Relaxed structures from a DFT study of Ti on Ga's site in GaP (F-43m)

They can include metastable forms and reference structures, such as a clean host or a free molecule. Learned potentials proposed many of the starting structures, and made any amorphous part.

A periodic cell (Ga26P27Ti, charge +1), relaxed in r2SCAN:
54
Lattice="-8.178 0 8.178 0 8.178 8.178 -8.178 8.178 0" pbc="T T T"
Ga -2.735 2.746 0.028
Ga -5.419 5.426 0.025
Ga -5.45 2.737 2.729
Ga -0.027 2.75 2.738
Ga -2.729 5.457 2.729
Ga -5.434 8.166 2.742
Ga -2.754 0.04 2.751
Ga -8.156 5.426 2.759
P -4.09 4.096 4.09
P -6.818 6.821 4.097
P -9.54 9.546 4.095
Ga -5.425 0.04 5.425
Ga -8.155 2.743 5.444
Ga -2.728 2.737 5.447
Ga -0.025 5.426 5.419
Ga -5.451 5.459 5.448
Ga -2.739 8.163 5.438
Ga -10.897 5.46 5.459
Ga -8.18 8.185 5.458
Ga -5.456 10.903 5.457
P -6.816 4.103 6.814
P -9.54 6.821 6.817
P -4.099 6.82 6.817
P -12.259 9.547 6.814
P -6.816 9.544 6.816
P -9.54 12.263 6.816
Ga -5.437 2.752 8.147
Ga -2.76 5.428 8.15
Ga -8.178 5.465 8.177
Ga -10.899 8.186 8.176
Ga -5.459 8.184 8.18
Ga -8.178 10.903 8.177
Ti -8.164 16.274 8.192
P -9.539 4.104 9.541
P -12.257 6.819 9.539
P -6.817 6.821 9.541
P -9.539 9.545 9.54
P -4.098 9.547 9.541
P -14.993 9.567 9.535
P -6.816 12.263 9.541
P -12.273 12.259 9.55
P -9.598 14.954 9.59
Ga -5.459 5.462 10.896
Ga -8.176 8.186 10.898
Ga -10.899 10.902 10.9
P -9.537 6.818 12.258
P -6.815 9.547 12.261
P -12.265 9.554 12.27
P -14.983 12.26 12.259
P -9.549 12.257 12.278
P -12.266 14.987 12.268
P -14.94 14.954 14.94
P -9.527 9.545 15.013
P -12.256 12.257 14.986

A periodic cell (Ga26P27Ti, charge -1, atomic moments summing to 1.4 μB), relaxed in r2SCAN:
54
Lattice="-8.178 0 8.178 0 8.178 8.178 -8.178 8.178 0" pbc="T T T"
Ga -5.452 2.724 2.728
P -4.086 4.09 4.089
P -6.814 6.814 4.087
P -9.542 9.546 4.082
Ga -8.179 8.184 5.443
Ga -10.904 5.45 5.453
Ga -5.453 5.458 5.453
Ga -10.904 10.901 5.453
P -6.813 4.093 6.813
P -9.537 6.817 6.815
P -4.084 6.814 6.813
P -12.273 9.544 6.815
P -6.814 9.54 6.816
P -9.542 12.265 6.812
Ga -8.179 5.45 8.18
Ga -10.911 8.181 8.176
Ga -5.442 8.183 8.179
Ga -13.626 10.914 8.192
Ga -8.179 10.909 8.179
Ga -10.905 13.625 8.19
Ti -8.175 16.331 8.18
P -9.544 4.089 9.546
P -12.27 6.817 9.543
P -6.813 6.819 9.54
P -9.541 9.538 9.543
P -4.082 9.545 9.545
P -12.265 12.268 9.54
P -6.811 12.264 9.544
P -14.958 9.587 9.573
P -9.576 14.951 9.577
Ga -10.902 5.46 10.901
Ga -5.452 5.45 10.904
Ga -13.629 8.199 10.907
Ga -8.177 8.181 10.913
Ga -16.34 10.913 10.908
Ga -10.905 10.909 10.907
Ga -8.191 13.624 10.907
Ga -10.905 16.338 10.907
P -9.543 6.815 12.273
P -12.266 9.544 12.266
P -6.812 9.544 12.274
P -14.993 12.267 12.27
P -9.539 12.268 12.268
P -12.266 14.991 12.268
Ga -10.907 8.199 13.628
Ga -13.627 10.907 13.627
Ga -8.192 10.914 13.626
Ga -16.343 13.626 13.627
Ga -13.627 16.338 13.628
P -9.574 9.587 14.959
P -12.268 12.267 14.995
P -14.956 14.951 14.958
Ga -10.908 10.912 16.341
Ga -13.627 13.625 16.344

A periodic cell (Ga26P27Ti, charge -3, atomic moments summing to 1.4 μB), relaxed in r2SCAN:
54
Lattice="-8.178 0 8.178 0 8.178 8.178 -8.178 8.178 0" pbc="T T T"
P -4.086 4.08 4.093
P -6.815 6.805 4.069
P -9.539 9.531 4.07
Ga -8.172 8.174 5.436
Ga -10.91 10.866 5.448
Ga -5.451 5.459 5.456
Ga -2.716 8.174 5.457
Ga -8.136 13.624 5.496
P -6.805 4.087 6.816
P -9.544 6.817 6.813
P -4.067 6.8 6.824
P -12.29 9.531 6.816
P -6.802 9.534 6.815
P -9.547 12.245 6.808
Ti -8.235 0.171 8.122
Ga -5.497 13.627 8.143
Ga -8.177 5.447 8.179
Ga -10.923 8.174 8.183
Ga -5.427 8.173 8.183
Ga -13.615 10.904 8.215
Ga -8.173 10.904 8.183
Ga -10.856 13.625 8.221
P -9.433 14.996 9.448
P -9.541 4.087 9.55
P -12.288 6.803 9.538
P -6.805 6.813 9.549
P -4.057 9.533 9.547
P -9.543 9.534 9.552
P -14.953 9.579 9.586
P -6.797 12.245 9.559
P -12.26 12.281 9.553
Ga -10.834 16.254 10.845
Ga -10.902 5.458 10.904
Ga -13.638 8.197 10.896
Ga -8.175 8.173 10.925
Ga -16.323 10.905 10.921
Ga -10.912 10.906 10.923
Ga -5.437 10.858 10.917
Ga -13.606 13.631 10.93
Ga -8.209 13.627 10.864
P -9.532 6.8 12.285
P -12.262 9.529 12.271
P -6.811 9.533 12.295
P -14.98 12.28 12.275
P -9.552 12.295 12.257
P -12.265 15.042 12.27
Ga -13.611 10.905 13.622
Ga -8.19 10.932 13.598
Ga -10.922 13.632 13.611
Ga -13.694 16.256 13.697
P -9.65 9.668 14.876
P -12.276 12.294 14.983
P -15.092 14.997 15.096
Ga -10.933 10.929 16.339

A periodic cell (Ga26P27Ti, charge -2, atomic moments summing to 1.8 μB), relaxed in r2SCAN:
54
Lattice="-8.178 0 8.178 0 8.178 8.178 -8.178 8.178 0" pbc="T T T"
P -4.086 4.089 4.091
P -6.811 6.809 4.079
P -9.542 9.54 4.085
Ga -8.172 8.177 5.441
Ga -5.455 5.458 5.459
Ga -10.898 10.902 5.458
P -6.809 4.079 6.815
P -9.54 6.814 6.816
P -4.075 6.804 6.819
P -12.272 9.539 6.814
P -6.808 9.54 6.814
P -9.538 12.275 6.817
Ti -8.216 0.078 8.141
Ga -8.177 5.443 8.179
Ga -10.915 8.177 8.184
Ga -5.437 8.177 8.175
Ga -13.631 10.895 8.211
Ga -8.174 10.914 8.182
Ga -10.88 13.639 8.22
P -9.542 4.078 9.548
P -12.279 6.81 9.544
P -6.81 6.813 9.543
P -9.542 9.54 9.547
P -4.08 9.54 9.548
P -12.267 12.261 9.541
P -6.811 12.28 9.545
P -9.519 14.988 9.538
P -14.955 9.552 9.581
Ga -10.899 5.459 10.899
Ga -13.635 8.194 10.903
Ga -8.18 8.176 10.915
Ga -16.324 10.895 10.905
Ga -10.912 10.906 10.921
Ga -5.456 10.902 10.9
Ga -13.624 13.618 10.909
Ga -8.206 13.641 10.893
Ga -10.884 16.315 10.891
P -9.538 6.805 12.278
P -12.262 9.531 12.27
P -6.81 9.54 12.274
P -14.989 12.26 12.267
P -9.545 12.269 12.269
P -12.265 14.998 12.269
Ga -10.901 8.181 13.63
Ga -13.612 10.905 13.621
Ga -8.194 10.913 13.617
Ga -16.315 13.639 13.648
Ga -10.907 13.617 13.628
Ga -13.645 16.316 13.648
P -9.624 9.615 14.907
P -12.266 12.27 14.992
P -15.002 14.991 15.01
Ga -10.917 10.914 16.338
Ga -13.647 13.643 16.325

A periodic cell (Ga26P27Ti, atomic moments summing to 0.8 μB), relaxed in r2SCAN:
54
Lattice="-8.178 0 8.178 0 8.178 8.178 -8.178 8.178 0" pbc="T T T"
Ga -2.746 0.016 2.742
Ga -5.454 2.735 2.729
Ga -0.008 2.74 2.731
Ga -8.177 5.445 2.734
P -4.088 4.097 4.089
P -6.82 6.82 4.088
P -9.543 9.545 4.09
Ga -5.434 0.015 5.439
Ga -8.173 2.736 5.449
Ga -2.725 2.736 5.45
Ga -0.003 5.444 5.441
Ga -5.456 5.461 5.448
Ga -10.9 5.455 5.453
Ga -8.181 8.185 5.451
P -6.815 4.1 6.812
P -9.541 6.819 6.814
P -4.096 6.817 6.815
P -6.814 9.543 6.816
P -12.264 9.551 6.812
P -9.54 12.268 6.818
Ga -10.905 2.738 8.181
Ga -5.45 2.742 8.174
Ga -13.591 5.423 8.181
Ga -2.762 5.428 8.174
Ga -8.178 5.46 8.178
Ga -10.905 8.185 8.173
Ga -5.45 8.185 8.181
Ga -8.178 10.906 8.178
Ti -8.165 16.28 8.186
P -9.542 4.099 9.544
P -12.259 6.817 9.54
P -6.813 6.819 9.542
P -9.541 9.542 9.542
P -4.091 9.551 9.546
P -12.279 12.257 9.547
P -6.814 12.267 9.539
P -14.974 9.579 9.553
P -9.619 14.944 9.578
Ga -10.901 5.462 10.907
Ga -5.456 5.456 10.903
Ga -13.62 8.184 10.909
Ga -8.176 8.184 10.904
Ga -10.903 10.907 10.903
P -9.537 6.821 12.269
P -6.813 9.544 12.268
P -12.264 9.55 12.267
P -14.993 12.263 12.266
P -9.54 12.263 12.269
P -12.266 14.991 12.269
Ga -10.911 8.185 13.628
Ga -13.63 10.905 13.629
P -9.552 9.569 14.992
P -12.252 12.253 14.986
P -14.916 14.936 14.956

A periodic cell (Ga63P64Ti, charge +1), relaxed in r2SCAN:
128
Lattice="-10.904 0 10.904 0 10.904 10.904 -10.904 10.904 0" pbc="T T T"
Ga -2.746 2.745 0.021
Ga -5.454 5.451 0.013
Ga -8.151 8.151 0.023
Ga -5.456 2.728 2.732
Ga -0.021 2.747 2.746
Ga -8.173 5.447 2.731
Ga -2.731 5.456 2.731
Ga -5.449 8.171 2.731
Ga -8.157 10.884 2.747
Ga -2.751 0.025 2.751
Ga -10.882 8.151 2.753
P -4.089 4.087 4.089
P -6.814 6.812 4.091
P -9.541 9.541 4.098
P -12.264 12.265 4.099
Ga -8.173 2.728 5.448
Ga -2.731 8.171 5.448
Ga -5.452 0.006 5.452
Ga -2.731 2.728 5.456
Ga -5.452 5.449 5.452
Ga -10.892 5.451 5.45
Ga -0.011 5.45 5.454
Ga -13.63 8.177 5.459
Ga -8.174 8.171 5.456
Ga -10.903 10.902 5.466
Ga -5.452 10.888 5.452
Ga -8.18 13.627 5.454
P -6.816 4.087 6.816
P -9.541 6.814 6.818
P -4.09 6.812 6.814
P -12.268 9.537 6.818
P -6.818 9.536 6.819
P -14.992 12.263 6.817
P -9.538 12.267 6.818
P -12.269 14.988 6.818
Ga -8.154 0.024 8.154
Ga -10.886 2.745 8.159
Ga -5.448 2.729 8.173
Ga -2.731 5.447 8.173
Ga -13.628 5.451 8.181
Ga -8.174 5.456 8.174
Ga -16.349 8.177 8.179
Ga -10.903 8.178 8.181
Ga -5.456 8.171 8.174
Ga -0.023 8.151 8.152
Ga -13.629 10.903 8.18
Ga -8.18 10.901 8.18
Ga -2.747 10.884 8.157
Ga -10.906 13.626 8.179
Ga -5.454 13.627 8.18
Ga -8.178 16.349 8.178
P -9.542 4.095 9.54
P -12.268 6.814 9.539
P -6.817 6.814 9.542
P -14.991 9.537 9.541
P -9.541 9.539 9.542
P -4.098 9.541 9.54
P -17.709 12.265 9.543
P -12.267 12.264 9.541
P -6.817 12.267 9.539
P -14.991 14.988 9.54
P -9.538 14.987 9.539
P -12.265 17.706 9.543
Ga -8.158 2.747 10.882
Ga -10.904 5.462 10.904
Ga -5.45 5.45 10.893
Ga -13.627 8.178 10.905
Ga -8.181 8.178 10.903
Ga -2.753 8.152 10.88
Ga -16.343 10.903 10.905
Ga -10.904 10.903 10.904
Ga -5.465 10.902 10.903
Ga -13.629 13.626 10.903
Ga -8.179 13.626 10.906
Ga -10.904 16.339 10.904
Ti -10.902 21.781 10.906
P -12.267 4.096 12.267
P -14.991 6.815 12.267
P -9.54 6.814 12.269
P -17.71 9.541 12.268
P -12.267 9.539 12.267
P -6.817 9.537 12.268
P -20.438 12.278 12.274
P -14.991 12.267 12.27
P -9.541 12.264 12.268
P -4.099 12.265 12.265
P -17.715 14.994 12.268
P -12.269 14.987 12.27
P -6.817 14.987 12.27
P -14.998 17.711 12.272
P -9.543 17.706 12.266
P -12.295 20.42 12.293
Ga -8.18 5.452 13.628
Ga -10.905 8.178 13.628
Ga -5.458 8.177 13.629
Ga -13.628 10.901 13.629
Ga -8.18 10.903 13.629
Ga -16.354 13.627 13.629
Ga -10.902 13.626 13.629
Ga -13.63 16.348 13.63
P -12.266 6.814 14.991
P -14.99 9.536 14.99
P -9.541 9.538 14.992
P -17.715 12.267 14.997
P -12.27 12.267 14.992
P -6.816 12.263 14.992
P -20.444 14.994 14.997
P -14.994 14.989 14.996
P -9.539 14.987 14.991
P -17.719 17.713 14.993
P -12.272 17.711 14.999
P -14.997 20.438 14.998
Ga -10.905 10.903 16.344
Ga -8.179 8.177 16.35
Ga -13.628 13.627 16.355
Ga -16.356 16.354 16.356
P -12.268 9.54 17.71
P -14.997 12.266 17.716
P -9.544 12.265 17.71
P -17.717 14.989 17.718
P -12.268 14.994 17.715
P -20.441 17.711 17.714
P -14.992 17.713 17.72
P -17.714 20.438 17.715
P -12.273 12.274 20.442
P -14.997 14.994 20.445
P -17.713 17.711 20.441
P -20.418 20.419 20.418

A periodic cell (Ga63P64Ti, charge -1, atomic moments summing to 1.4 μB), relaxed in r2SCAN:
128
Lattice="-10.904 0 10.904 0 10.904 10.904 -10.904 10.904 0" pbc="T T T"
Ti 0 0.002 0
P -4.088 4.088 4.088
P -6.815 6.816 4.089
P -9.541 9.539 4.085
P -12.271 12.269 4.084
Ga -8.183 8.182 5.449
Ga -10.906 10.906 5.44
Ga -13.626 13.627 5.45
Ga -5.452 5.452 5.451
P -6.815 4.088 6.815
P -9.541 6.812 6.813
P -4.089 6.816 6.815
P -12.265 9.543 6.814
P -6.812 9.54 6.812
P -14.997 12.267 6.811
P -9.543 12.265 6.813
P -12.267 14.997 6.812
Ga -8.182 5.449 8.182
Ga -10.905 8.176 8.176
Ga -5.449 8.182 8.183
Ga -13.633 10.905 8.174
Ga -8.176 10.905 8.175
Ga -16.359 13.627 8.182
Ga -10.904 13.633 8.175
Ga -13.626 16.36 8.183
P -9.539 4.084 9.539
P -12.265 6.813 9.543
P -6.813 6.812 9.541
P -14.994 9.543 9.542
P -9.54 9.54 9.54
P -4.085 9.539 9.54
P -17.723 12.269 9.538
P -12.268 12.267 9.54
P -6.813 12.264 9.543
P -14.996 14.996 9.541
P -9.543 14.994 9.543
P -12.268 17.724 9.54
Ga -10.905 5.44 10.905
Ga -13.632 8.176 10.903
Ga -8.176 8.176 10.905
Ga -16.367 10.905 10.902
Ga -10.904 10.904 10.904
Ga -5.44 10.905 10.905
Ga -19.076 13.634 10.921
Ga -13.633 13.633 10.904
Ga -8.175 13.633 10.903
Ga -16.356 16.357 10.912
Ga -10.905 16.366 10.904
Ga -13.634 19.076 10.923
P -12.27 4.083 12.27
P -14.996 6.812 12.267
P -9.543 6.813 12.265
P -17.723 9.54 12.267
P -12.267 9.54 12.268
P -6.813 9.543 12.265
P -20.404 12.307 12.307
P -14.995 12.265 12.265
P -9.54 12.267 12.268
P -4.085 12.269 12.271
P -17.71 15.002 12.266
P -12.266 14.993 12.265
P -6.812 14.997 12.267
P -15.003 17.709 12.267
P -9.54 17.724 12.268
P -12.302 20.408 12.303
Ga -13.625 5.449 13.625
Ga -16.359 8.183 13.624
Ga -10.903 8.176 13.633
Ga -5.451 8.178 13.631
Ga -19.076 10.921 13.636
Ga -13.633 10.905 13.632
Ga -8.175 10.904 13.633
Ga -21.79 13.634 13.636
Ga -16.359 13.631 13.63
Ga -10.905 13.633 13.633
Ga -5.45 13.627 13.626
Ga -19.081 16.355 13.631
Ga -13.631 16.359 13.631
Ga -8.183 16.361 13.625
Ga -10.923 19.076 13.635
Ga -13.634 21.789 13.634
P -12.267 6.812 14.996
P -14.996 9.541 14.996
P -9.543 9.543 14.994
P -17.71 12.267 15.002
P -12.265 12.264 14.995
P -6.811 12.267 14.997
P -20.446 15.003 15.002
P -14.992 14.99 14.992
P -9.541 14.996 14.995
P -17.719 17.719 14.993
P -12.267 17.709 15.004
P -15.003 20.446 15.003
Ga -13.625 8.183 16.359
Ga -16.356 10.912 16.356
Ga -10.903 10.905 16.367
Ga -19.082 13.63 16.352
Ga -13.63 13.63 16.36
Ga -8.182 13.627 16.358
Ga -21.799 16.357 16.356
Ga -16.356 16.355 16.356
Ga -10.912 16.357 16.356
Ga -19.081 19.081 16.357
Ga -13.631 19.082 16.354
Ga -16.356 21.799 16.356
P -12.268 9.539 17.724
P -15.001 12.266 17.711
P -9.538 12.269 17.723
P -17.72 14.99 17.72
P -12.266 15.002 17.71
P -20.445 17.709 17.709
P -14.992 17.719 17.72
P -17.709 20.446 17.709
Ga -13.636 10.921 19.077
Ga -16.353 13.63 19.082
Ga -10.921 13.635 19.075
Ga -19.081 16.358 19.081
Ga -13.631 16.354 19.081
Ga -21.789 19.076 19.078
Ga -16.358 19.081 19.081
Ga -19.078 21.789 19.078
P -12.308 12.309 20.403
P -15.002 15.002 20.446
P -17.709 17.709 20.445
P -20.409 20.408 20.409
Ga -13.637 13.634 21.791
Ga -16.356 16.357 21.799
Ga -19.077 19.076 21.789

A periodic cell (Ga63P64Ti, atomic moments summing to 0.8 μB), relaxed in r2SCAN:
128
Lattice="-10.904 0 10.904 0 10.904 10.904 -10.904 10.904 0" pbc="T T T"
Ga -5.451 5.45 0.001
Ga -5.457 2.726 2.729
Ga -0.003 2.729 2.731
Ga -8.178 5.454 2.726
Ga -2.724 5.45 2.727
Ga -10.899 8.172 2.732
Ga -5.449 8.174 2.727
P -4.089 4.087 4.089
P -6.814 6.814 4.09
P -9.539 9.543 4.09
P -12.27 12.264 4.088
Ga -2.725 2.727 5.453
Ga -5.452 5.45 5.452
Ga -13.63 8.178 5.454
Ga -8.179 8.176 5.453
Ga -2.725 8.175 5.451
Ga -10.905 10.905 5.452
Ga -5.452 10.901 5.452
Ga -8.177 13.627 5.451
Ga -10.902 16.355 5.453
P -6.816 4.087 6.815
P -9.543 6.812 6.815
P -4.09 6.814 6.814
P -12.267 9.54 6.815
P -6.816 9.538 6.814
P -14.993 12.264 6.811
P -9.541 12.266 6.815
P -12.267 14.994 6.815
Ga -10.902 2.729 8.174
Ga -5.448 2.727 8.175
Ga -13.63 5.449 8.181
Ga -8.18 5.451 8.178
Ga -2.726 5.453 8.178
Ga -16.35 8.177 8.178
Ga -10.905 8.177 8.178
Ga -5.457 8.174 8.177
Ga -0.005 8.172 8.171
Ga -19.063 10.903 8.165
Ga -13.63 10.904 8.176
Ga -8.178 10.902 8.177
Ga -2.745 10.906 8.166
Ga -10.905 13.63 8.177
Ga -5.453 13.628 8.18
Ga -8.177 16.353 8.179
P -9.54 4.086 9.542
P -12.266 6.813 9.542
P -6.818 6.811 9.542
P -14.99 9.54 9.541
P -9.542 9.54 9.54
P -4.098 9.537 9.538
P -17.712 12.268 9.538
P -12.267 12.266 9.54
P -6.817 12.265 9.541
P -14.993 14.993 9.54
P -9.541 14.99 9.541
P -12.268 17.717 9.544
Ga -10.904 5.45 10.904
Ga -5.454 5.45 10.903
Ga -19.053 8.155 10.903
Ga -13.629 8.177 10.905
Ga -8.18 8.177 10.904
Ga -2.755 8.155 10.904
Ga -16.353 10.903 10.903
Ga -10.904 10.903 10.904
Ga -5.454 10.904 10.904
Ga -19.066 13.64 10.906
Ga -13.631 13.63 10.902
Ga -8.178 13.629 10.905
Ga -2.742 13.639 10.901
Ga -10.905 16.352 10.904
Ti -10.901 21.787 10.906
P -12.269 4.086 12.265
P -14.99 6.811 12.267
P -9.542 6.813 12.266
P -17.711 9.538 12.27
P -12.266 9.54 12.268
P -6.818 9.541 12.266
P -20.405 12.289 12.292
P -14.991 12.266 12.267
P -9.541 12.265 12.268
P -4.096 12.269 12.271
P -17.71 14.998 12.267
P -12.268 14.989 12.268
P -6.816 14.993 12.268
P -15.009 17.706 12.271
P -9.54 17.717 12.263
P -12.322 20.409 12.293
Ga -8.179 5.45 13.627
Ga -10.904 8.177 13.63
Ga -5.459 8.177 13.63
Ga -19.063 10.906 13.644
Ga -13.631 10.902 13.631
Ga -8.178 10.904 13.632
Ga -2.746 10.903 13.644
Ga -16.354 13.629 13.629
Ga -10.903 13.629 13.632
Ga -13.631 16.354 13.629
P -12.265 6.812 14.994
P -14.992 9.538 14.994
P -9.542 9.541 14.994
P -17.708 12.267 15
P -12.268 12.265 14.993
P -6.815 12.264 14.997
P -20.445 14.992 14.995
P -14.992 14.99 14.994
P -9.541 14.994 14.993
P -17.722 17.714 14.993
P -12.268 17.716 14.994
P -15.003 20.44 15.001
Ga -8.178 8.178 16.353
Ga -10.904 10.904 16.356
Ga -13.63 13.627 16.358
Ga -8.18 13.63 16.355
Ga -16.356 16.354 16.356
Ga -10.905 16.355 16.355
Ga -16.357 21.803 16.356
P -12.271 9.543 17.719
P -15.003 12.266 17.712
P -9.539 12.264 17.72
P -17.719 14.99 17.719
P -12.267 14.992 17.718
P -20.444 17.716 17.718
P -14.99 17.714 17.719
P -17.71 20.44 17.712
P -12.305 12.286 20.423
P -15.002 14.998 20.446
P -17.704 17.706 20.441
P -20.391 20.407 20.418

A periodic cell (Ga26P27Ti, charge +1), relaxed in HSE06:
54
Lattice="-8.178 0 8.178 0 8.178 8.178 -8.178 8.178 0" pbc="T T T"
Ga -2.728 2.735 0.028
Ga -5.42 5.431 0.023
Ga -2.75 0.046 2.749
Ga -5.454 2.738 2.727
Ga -0.026 2.741 2.73
Ga -5.443 8.18 2.735
Ga -8.159 5.431 2.756
P -4.088 4.095 4.088
P -6.813 6.824 4.09
P -9.536 9.547 4.1
Ga -5.428 0.046 5.428
Ga -0.024 5.434 5.421
Ga -5.45 5.459 5.446
Ga -8.153 2.736 5.452
Ga -2.726 2.737 5.45
Ga -10.898 5.459 5.459
Ga -8.176 8.181 5.458
Ga -2.73 8.179 5.45
Ga -5.455 10.901 5.457
P -6.816 4.106 6.815
P -9.539 6.82 6.815
P -4.093 6.823 6.811
P -12.253 9.545 6.819
P -6.816 9.544 6.815
P -9.535 12.266 6.818
Ga -5.446 2.742 8.147
Ga -2.756 5.432 8.149
Ga -8.179 5.466 8.179
Ga -10.896 8.18 8.18
Ga -5.459 8.182 8.175
Ga -8.179 10.899 8.179
Ti -8.165 16.261 8.19
P -9.542 4.103 9.541
P -12.265 6.825 9.545
P -6.813 6.82 9.54
P -15.014 9.548 9.514
P -9.541 9.543 9.542
P -4.102 9.547 9.539
P -12.275 12.259 9.542
P -6.82 12.268 9.538
P -9.588 14.968 9.579
Ga -10.906 5.461 10.906
Ga -5.459 5.459 10.898
Ga -8.18 8.179 10.896
Ga -10.899 10.903 10.899
P -9.545 6.826 12.266
P -6.821 9.545 12.256
P -12.262 9.55 12.27
P -14.99 12.258 12.26
P -9.543 12.256 12.28
P -12.266 14.994 12.267
P -9.505 9.532 15.032
P -12.255 12.255 14.991
P -14.949 14.968 14.95

A periodic cell (Ga26P27Ti, net moment 1 μB), relaxed in HSE06:
54
Lattice="-8.178 0 8.178 0 8.178 8.178 -8.178 8.178 0" pbc="T T T"
Ga -2.739 0.018 2.734
Ga -5.454 2.73 2.728
P -4.09 4.096 4.09
P -6.814 6.824 4.073
P -9.538 9.545 4.087
Ga -5.44 0.018 5.444
Ga -2.726 2.73 5.449
Ga 0 5.437 5.437
Ga -5.456 5.467 5.446
Ga -8.177 8.18 5.447
Ga -8.178 2.736 5.455
Ga -10.9 5.454 5.453
Ga -5.45 10.903 5.453
P -6.811 4.099 6.809
P -9.539 6.819 6.815
P -4.087 6.822 6.809
P -12.262 9.546 6.819
P -6.817 9.543 6.815
P -9.546 12.27 6.817
Ga -10.898 2.731 8.181
Ga -5.453 2.738 8.173
Ga -13.6 5.431 8.175
Ga -2.754 5.438 8.178
Ga -8.178 5.455 8.177
Ga -10.904 8.18 8.181
Ga -5.454 8.18 8.176
Ga -8.177 10.911 8.177
Ti -8.168 16.27 8.186
P -9.544 4.1 9.546
P -12.27 6.819 9.546
P -6.817 6.818 9.543
P -9.537 9.544 9.54
P -4.094 9.547 9.538
P -14.998 9.587 9.534
P -12.277 12.258 9.54
P -6.81 12.271 9.541
P -9.599 14.941 9.586
Ga -8.182 2.74 10.905
Ga -10.901 5.466 10.91
Ga -5.455 5.455 10.903
Ga -13.635 8.203 10.893
Ga -8.179 8.181 10.909
Ga -10.906 10.902 10.903
Ga -8.181 13.613 10.922
P -9.54 6.823 12.281
P -12.265 9.538 12.27
P -6.818 9.546 12.27
P -14.991 12.259 12.264
P -9.543 12.255 12.273
P -12.266 15 12.268
Ga -10.895 8.202 13.642
P -14.933 14.939 14.948
P -9.529 9.574 15.007
P -12.251 12.253 14.995

A periodic cell (Ga26P27Ti, charge -1, net moment 2 μB), relaxed in HSE06:
54
Lattice="-8.178 0 8.178 0 8.178 8.178 -8.178 8.178 0" pbc="T T T"
P -4.092 4.092 4.091
P -6.812 6.817 4.074
P -9.543 9.54 4.084
Ga -8.178 8.177 5.443
Ga -5.456 5.466 5.455
Ga -10.899 10.905 5.454
P -6.808 4.086 6.811
P -9.546 6.816 6.815
P -4.077 6.817 6.815
P -12.271 9.544 6.81
P -6.812 9.54 6.813
P -9.541 12.276 6.816
Ga -8.176 5.449 8.175
Ga -10.915 8.181 8.179
Ga -5.444 8.178 8.179
Ga -13.632 10.901 8.195
Ga -8.175 10.914 8.178
Ga -10.906 13.627 8.202
Ti -8.175 16.333 8.181
P -9.542 4.092 9.544
P -12.278 6.812 9.542
P -6.813 6.813 9.547
P -9.54 9.543 9.542
P -4.082 9.541 9.544
P -12.274 12.262 9.534
P -6.814 12.278 9.543
P -14.961 9.583 9.574
P -9.574 14.952 9.575
Ga -10.901 5.463 10.903
Ga -13.627 8.21 10.903
Ga -8.177 8.182 10.915
Ga -16.341 10.904 10.901
Ga -10.908 10.911 10.907
Ga -5.456 10.903 10.899
Ga -13.622 13.63 10.911
Ga -8.204 13.625 10.909
Ga -10.898 16.336 10.899
P -9.539 6.814 12.278
P -12.267 9.547 12.27
P -6.81 9.544 12.276
P -14.999 12.263 12.258
P -9.536 12.26 12.276
P -12.265 15.013 12.268
Ga -10.902 8.208 13.629
Ga -13.628 10.915 13.627
Ga -8.196 10.902 13.635
Ga -16.332 13.625 13.628
Ga -10.91 13.63 13.623
Ga -13.634 16.336 13.636
P -9.574 9.581 14.961
P -12.256 12.261 14.999
P -14.958 14.951 14.959
Ga -10.899 10.903 16.34
Ga -13.626 13.624 16.33

A periodic cell (Ga26P27Ti, charge -2, net moment 3 μB), relaxed in HSE06:
54
Lattice="-8.178 0 8.178 0 8.178 8.178 -8.178 8.178 0" pbc="T T T"
P -4.088 4.089 4.091
P -6.818 6.811 4.081
P -9.541 9.542 4.079
Ga -8.175 8.18 5.445
Ga -5.458 5.463 5.462
Ga -2.716 8.172 5.457
Ga -10.897 10.899 5.461
P -6.806 4.074 6.812
P -9.541 6.81 6.816
P -4.078 6.807 6.826
P -12.281 9.542 6.814
P -6.806 9.546 6.812
P -9.538 12.277 6.816
Ti -8.211 0.064 8.148
Ga -8.177 5.435 8.178
Ga -10.913 8.181 8.18
Ga -5.442 8.18 8.181
Ga -13.636 10.896 8.219
Ga -8.173 10.916 8.181
Ga -10.878 13.643 8.218
P -12.278 6.812 9.536
P -6.813 6.808 9.544
P -9.544 9.547 9.548
P -4.071 9.541 9.545
P -12.263 12.265 9.535
P -6.811 12.281 9.546
P -9.529 14.987 9.539
P -9.543 4.076 9.55
P -14.958 9.554 9.578
Ga -10.898 5.463 10.897
Ga -13.644 8.189 10.893
Ga -8.175 8.182 10.914
Ga -16.317 10.895 10.9
Ga -10.915 10.909 10.926
Ga -5.456 10.897 10.897
Ga -13.622 13.614 10.91
Ga -8.207 13.649 10.883
Ga -10.882 16.311 10.89
P -9.529 6.805 12.273
P -12.265 9.518 12.269
P -6.809 9.543 12.282
P -14.996 12.265 12.267
P -9.534 12.273 12.267
P -12.265 15.001 12.269
Ga -13.609 10.91 13.618
Ga -8.203 10.908 13.626
Ga -10.908 13.611 13.627
Ga -13.648 16.311 13.649
Ga -16.315 13.642 13.651
P -9.615 9.599 14.917
P -12.269 12.275 15.004
P -15.002 14.989 15.001
Ga -10.906 10.91 16.329
Ga -13.658 13.651 16.326
